Relaxed structures: LiAg3O2

In LiAg3O2, a fraction x of the Ag atoms was replaced by Na. Every composition used one cell of 12 atoms with 6 of these sites, and the atoms and the lattice relaxed.

LiAg3O2 (Ibam), relaxed in PBE:
{"group": "Ibam", "cell": {"a": 6.071, "b": 10.004, "c": 5.736}, "sites": [["Ag", "4c", 0, 0, 0], ["Ag", "8e", 0.25, 0.25, 0.25], ["Li", "4b", 0, 0.5, 0.25], ["O", "8j", 0.183, 0.4041, 0.5]]}
